Relaxed structures: Y8Sn5Bi

One point defect at a time was put into Y8Sn5Bi: Y-on-Sn antisite (site 2 of 2); H interstitial. The perfect cell has 28 atoms. Its lattice was held, and the atoms relaxed.

Y8Sn5Bi (I-4), relaxed in r2SCAN:
{"group": "I-4", "cell": {"a": 9.316, "c": 9.305}, "sites": [["Bi", "2c", 0, 0.5, 0.25], ["Sn", "2a", 0, 0, 0], ["Sn", "8g", 0.1266, 0.7499, 0.6228], ["Y", "8g", 0.0712, 0.8249, 0.3045], ["Y", "8g", 0.0715, 0.6814, 0.9412]]}

Y8Sn5Bi (I-4), relaxed in PBEsol:
{"group": "I-4", "cell": {"a": 9.194, "c": 9.183}, "sites": [["Bi", "2c", 0, 0.5, 0.25], ["Sn", "2a", 0, 0, 0], ["Sn", "8g", 0.1264, 0.7499, 0.6228], ["Y", "8g", 0.072, 0.8253, 0.3035], ["Y", "8g", 0.0723, 0.6804, 0.9424]]}

A neutral Y-on-Sn antisite (site 2 of 2) in Y8Sn5Bi (I-4), 28-atom cell, relaxed in r2SCAN:
28
Lattice="0 0 -9.3051 0 9.3163 0 9.3163 0 0" pbc="T T T"
Sn 0.051 9.127 -9.24
Y 2.357 5.58 -8.945
Y 0.538 2.785 -8.607
Y 8.383 6.253 -8.602
Sn 6.938 3.39 -8.051
Y 3.988 2.908 -7.389
Y 5.248 6.218 -7.427
Bi 4.662 9.263 -6.955
Y 1.631 8.688 -6.503
Y 7.644 0.646 -6.351
Sn 1.196 2.315 -5.685
Y 1.807 5.349 -5.661
Sn 8.171 6.987 -5.669
Y 7.74 3.994 -5.122
Sn 4.773 4.647 -4.767
Y 5.4 7.695 -4.108
Y 3.988 1.758 -3.998
Sn 2.35 8.295 -3.557
Sn 6.976 1.208 -3.403
Y 0.634 1.671 -2.758
Y 8.765 7.637 -2.72
Y 3.117 5.479 -2.45
Bi 0.037 4.672 -2.024
Y 6.207 4.027 -1.658
Sn 3.347 2.618 -1.079
Sn 5.664 7.013 -1.095
Y 3.054 8.872 -0.645
Y 6.446 0.65 -0.455

A neutral Y-on-Sn antisite (site 2 of 2) in Y8Sn5Bi (I-4), 28-atom cell, relaxed in PBEsol:
28
Lattice="0 0 -9.1828 0 9.1938 0 9.1938 0 0" pbc="T T T"
Sn 0.112 8.923 -9.119
Y 0.537 2.712 -8.618
Y 2.053 5.754 -8.566
Y 8.15 6.139 -8.574
Sn 6.839 3.327 -7.982
Y 5.153 6.143 -7.38
Y 3.897 2.918 -7.285
Bi 4.599 9.162 -6.88
Y 1.605 8.591 -6.385
Y 7.565 0.634 -6.302
Sn 1.169 2.325 -5.683
Sn 8.075 6.873 -5.642
Y 1.741 5.322 -5.254
Y 7.62 3.919 -5.094
Sn 4.693 4.596 -4.677
Y 5.313 7.588 -4.092
Y 3.947 1.716 -3.968
Sn 2.33 8.148 -3.482
Sn 6.902 1.168 -3.382
Y 0.657 1.615 -2.782
Y 8.627 7.535 -2.711
Y 3.136 5.407 -2.227
Bi 0.091 4.603 -2.074
Y 6.193 3.925 -1.719
Sn 3.343 2.562 -1.064
Sn 5.679 6.913 -1.137
Y 3.098 8.768 -0.623
Y 6.397 0.621 -0.449

A neutral H interstitial in Y8Sn5Bi (I-4), 28-atom cell, relaxed in r2SCAN:
29
Lattice="0 0 -9.3051 0 9.3163 0 9.3163 0 0" pbc="T T T"
Y 0.747 2.794 -8.708
Y 8.654 6.272 -8.744
Sn 6.989 3.408 -8.163
Sn 2.332 5.841 -8.162
H 2.318 1.153 -8.138
Y 3.912 2.861 -7.539
Y 5.322 6.211 -7.499
Bi 4.767 9.237 -6.94
Y 1.698 8.823 -6.56
Y 7.724 0.643 -6.456
Sn 8.171 6.976 -5.798
Sn 1.14 2.409 -5.699
Y 7.626 3.996 -5.201
Y 1.7 5.401 -5.201
Sn 4.655 4.67 -4.682
Y 4.006 1.707 -4.15
Y 5.328 7.621 -4.1
Sn 6.989 1.179 -3.507
Sn 2.334 8.212 -3.505
Y 0.654 1.657 -2.793
Y 8.658 7.681 -2.835
Bi 0.004 4.669 -2.296
Y 6.294 3.997 -1.821
Y 3.014 5.397 -1.821
Sn 3.518 2.408 -1.244
Sn 5.814 6.973 -1.14
Y 6.302 0.647 -0.558
Y 2.913 8.816 -0.458
Sn 9.211 9.236 -0.038

A neutral H interstitial in Y8Sn5Bi (I-4), 28-atom cell, relaxed in PBEsol:
29
Lattice="0 0 -9.1828 0 9.1938 0 9.1938 0 0" pbc="T T T"
Y 0.736 2.785 -8.612
Y 8.529 6.186 -8.639
Sn 6.897 3.365 -8.056
Sn 2.3 5.761 -8.056
H 2.284 1.147 -8.035
Y 3.86 2.84 -7.425
Y 5.261 6.128 -7.391
Bi 4.698 9.118 -6.852
Y 1.665 8.686 -6.474
Y 7.628 0.644 -6.379
Sn 8.062 6.886 -5.722
Sn 1.127 2.374 -5.631
Y 7.533 3.936 -5.122
Y 1.669 5.332 -5.12
Sn 4.593 4.605 -4.618
Y 3.947 1.673 -4.106
Y 5.266 7.528 -4.054
Sn 6.897 1.161 -3.46
Sn 2.304 8.102 -3.46
Y 8.538 7.584 -2.79
Y 0.654 1.629 -2.749
Bi 0.005 4.605 -2.27
Y 6.209 3.937 -1.806
Y 2.98 5.328 -1.808
Sn 3.47 2.372 -1.222
Sn 5.74 6.884 -1.122
Y 6.21 0.647 -0.538
Y 2.891 8.679 -0.448
Sn 9.097 9.119 -0.034
